Relaxed structures: MgCd2Te3

The Mg and Cd atoms of MgCd2Te3 were arranged in different patterns on the sites that they share. All patterns used one cell of 12 atoms with 6 of these sites, and the atoms and the lattice relaxed.

MgCd2Te3 (C2), relaxed in PBEsol:
{"group": "C2", "cell": {"a": 7.799, "b": 4.477, "c": 10.323, "beta": 90.06}, "sites": [["Cd", "4c", 0.2496, 0.7508, 0.667], ["Mg", "2a", 0, 0.4977, 0], ["Te", "2b", 0, 0.4996, 0.5], ["Te", "4c", 0.2494, 0.7505, 0.1643]]}

MgCd2Te3 (C2), relaxed in r2SCAN:
{"group": "C2", "cell": {"a": 7.831, "b": 4.532, "c": 10.482, "beta": 90.0}, "sites": [["Cd", "4c", 0.2499, 0.7501, 0.668], ["Mg", "2a", 0, 0.4998, 0], ["Te", "2b", 0, 0.5, 0.5], ["Te", "4c", 0.25, 0.75, 0.1631]]}

MgCd2Te3 (C222), C222 order with 27% unlike pairs, relaxed in PBEsol:
{"group": "C222", "cell": {"a": 4.497, "b": 7.766, "c": 20.646}, "sites": [["Cd", "2b", 0, 0.5, 0], ["Cd", "2c", 0, 0.5, 0.5], ["Cd", "4k", 0.25, 0.25, 0.3329], ["Mg", "4k", 0.25, 0.25, 0.8336], ["Te", "4j", 0, 0.5, 0.2487], ["Te", "4k", 0.25, 0.25, 0.0843], ["Te", "4k", 0.25, 0.25, 0.5836]]}

MgCd2Te3 (C222), C222 order with 27% unlike pairs, relaxed in r2SCAN:
{"group": "C222", "cell": {"a": 4.524, "b": 7.846, "c": 20.964}, "sites": [["Cd", "2b", 0, 0.5, 0], ["Cd", "2c", 0, 0.5, 0.5], ["Cd", "4k", 0.25, 0.25, 0.8322], ["Mg", "4k", 0.25, 0.25, 0.3338], ["Te", "4j", 0, 0.5, 0.2524], ["Te", "4k", 0.25, 0.25, 0.0838], ["Te", "4k", 0.25, 0.25, 0.5846]]}

MgCd2Te3 (C222), C222 order with 13% unlike pairs, relaxed in PBEsol:
{"group": "C222", "cell": {"a": 4.495, "b": 7.754, "c": 20.682}, "sites": [["Cd", "4j", 0, 0.5, 0.2495], ["Cd", "4k", 0.25, 0.25, 0.5836], ["Mg", "4k", 0.25, 0.25, 0.0832], ["Te", "2b", 0, 0.5, 0], ["Te", "2c", 0, 0.5, 0.5], ["Te", "4k", 0.25, 0.25, 0.3331], ["Te", "4k", 0.25, 0.25, 0.8347]]}

MgCd2Te3 (C222), C222 order with 13% unlike pairs, relaxed in r2SCAN:
{"group": "C222", "cell": {"a": 4.522, "b": 7.838, "c": 20.992}, "sites": [["Cd", "4j", 0, 0.5, 0.2485], ["Cd", "4k", 0.25, 0.25, 0.5838], ["Mg", "4k", 0.25, 0.25, 0.0824], ["Te", "2b", 0, 0.5, 0], ["Te", "2c", 0, 0.5, 0.5], ["Te", "4k", 0.25, 0.25, 0.3323], ["Te", "4k", 0.25, 0.25, 0.836]]}
